Triclinic TiSnGeSiO8 from first principles

This crystal was modelled from Sn2GeSiO8 (C2; itself made from SiO2 by substitution) by replacing 50% of the Sn by Ti in an ordered pattern.

Method
r2SCAN: meta-GGA DFT (our DFT code), gave the structure
PBE0: hybrid DFT (VASP), at the r2SCAN geometry
PBEsol: plane-wave DFT (our DFT code), relaxed for itself

Computing times, on virtual CPUs of a shared Intel Xeon (Granite Rapids) server
Method | k-points | One run
r2SCAN (our DFT code) | 5×5×3 | 2.6 min on 2 CPUs
PBEsol (our DFT code) | 5×5×3 | 3.4 min on 1 CPU
r2SCAN+D3(BJ)-ATM (our DFT code) | 5×5×3 | 81 s on 1 CPU
PBE0 (VASP) | 3×3×2 | not given
One run is the wall time to compute the 12-atom cell from scratch, at fixed geometry with those k-points, plus any analysis of its bands, orbitals and charges, which differs between methods.

An atom moved by 1.3 Å as the cell relaxed, so its bonds may not be those that it was built with.

Properties
Method | Band gap (eV) | Formation energy (eV/atom) | Volume per atom (Å³) | Mean static permittivity
r2SCAN | 3.98 | −2.335 | 18.30 | 5.3
PBE0 | 5.89 | n/a | n/a | n/a
PBEsol | 3.28 | −2.206 | 18.75 | 5.5

In r2SCAN the gap is nearly direct; the valence edge is mainly O p. Local-orbital LDA in the program SIESTA has no result, as its relaxation didn't settle in 14 steps. The force field rigid-ion Morse has no result, as it relaxes the crystal to another structure.

Stability
At 0 K, r2SCAN finds no imaginary vibration at the zone centre.

Structure
data_TiSnGeSiO8
_symmetry_space_group_name_H-M 'P1'
_symmetry_Int_Tables_number 1
_cell_length_a 5.382
_cell_length_b 5.43
_cell_length_c 7.514
_cell_angle_alpha 90.3
_cell_angle_beta 91.25
_cell_angle_gamma 90.01
loop_
_atom_site_label
_atom_site_fract_x
_atom_site_fract_y
_atom_site_fract_z
O1 0.8873 0.3057 0.9417
O2 0.1033 0.8009 0.455
O3 0.7414 0.9791 0.6461
O4 0.2822 0.3797 0.1978
O5 0.2143 0.9106 0.0397
O6 0.374 0.304 0.8225
O7 0.6488 0.8098 0.3159
O8 0.7502 0.5057 0.5814
Si1 0.8114 0.7734 0.4989
Ge1 0.191 0.2266 0.0022
Ti1 0.6885 0.2748 0.7462
Sn1 0.3076 0.7297 0.2527